Relaxed structures: Zn3STe2

Biaxial strain was applied to Zn3STe2 in the (001) plane. Positive strain is tensile. Indices refer to the conventional cell of the ordered crystal (C222). The atoms and the rest of the lattice relaxed, so that the only stress is the imposed one.

Zn3STe2 (C222), -2.4% biaxial strain in the (001) plane, relaxed in PBEsol (GPAW):
{"group": "C222", "cell": {"a": 5.693, "b": 17.016, "c": 5.977}, "sites": [["S", "4h", 0, 0.1696, 0.5], ["Te", "2a", 0, 0, 0], ["Te", "2c", 0, 0.5, 0.5], ["Te", "4g", 0, 0.3287, 0], ["Zn", "4k", 0.25, 0.25, 0.2861], ["Zn", "8l", 0.2317, 0.0908, 0.7372]]}

Zn3STe2 (C222), -1.2% biaxial strain in the (001) plane, relaxed in PBEsol (GPAW):
{"group": "C222", "cell": {"a": 5.763, "b": 17.225, "c": 5.898}, "sites": [["S", "4h", 0, 0.1696, 0.5], ["Te", "2a", 0, 0, 0], ["Te", "2c", 0, 0.5, 0.5], ["Te", "4g", 0, 0.3288, 0], ["Zn", "4k", 0.25, 0.25, 0.2864], ["Zn", "8l", 0.2319, 0.0907, 0.7371]]}

Zn3STe2 (C222), +1.2% biaxial strain in the (001) plane, relaxed in PBEsol (GPAW):
{"group": "C222", "cell": {"a": 5.903, "b": 17.644, "c": 5.738}, "sites": [["S", "4h", 0, 0.1695, 0.5], ["Te", "2a", 0, 0, 0], ["Te", "2c", 0, 0.5, 0.5], ["Te", "4g", 0, 0.329, 0], ["Zn", "4k", 0.25, 0.25, 0.2867], ["Zn", "8l", 0.2322, 0.0905, 0.7367]]}

Zn3STe2 (C222), +2.4% biaxial strain in the (001) plane, relaxed in PBEsol (GPAW):
{"group": "C222", "cell": {"a": 5.973, "b": 17.853, "c": 5.655}, "sites": [["S", "4h", 0, 0.1695, 0.5], ["Te", "2a", 0, 0, 0], ["Te", "2c", 0, 0.5, 0.5], ["Te", "4g", 0, 0.3292, 0], ["Zn", "4k", 0.25, 0.25, 0.2867], ["Zn", "8l", 0.2323, 0.0904, 0.7364]]}

Zn3STe2 (C222), +2.4% biaxial strain in the (001) plane, other dimensions held, relaxed in PBEsol (GPAW):
{"group": "C222", "cell": {"a": 5.973, "b": 17.853, "c": 5.819}, "sites": [["S", "4h", 0, 0.1695, 0.5], ["Te", "2a", 0, 0, 0], ["Te", "2c", 0, 0.5, 0.5], ["Te", "4g", 0, 0.3292, 0], ["Zn", "4k", 0.25, 0.25, 0.2854], ["Zn", "8l", 0.2323, 0.0904, 0.7369]]}
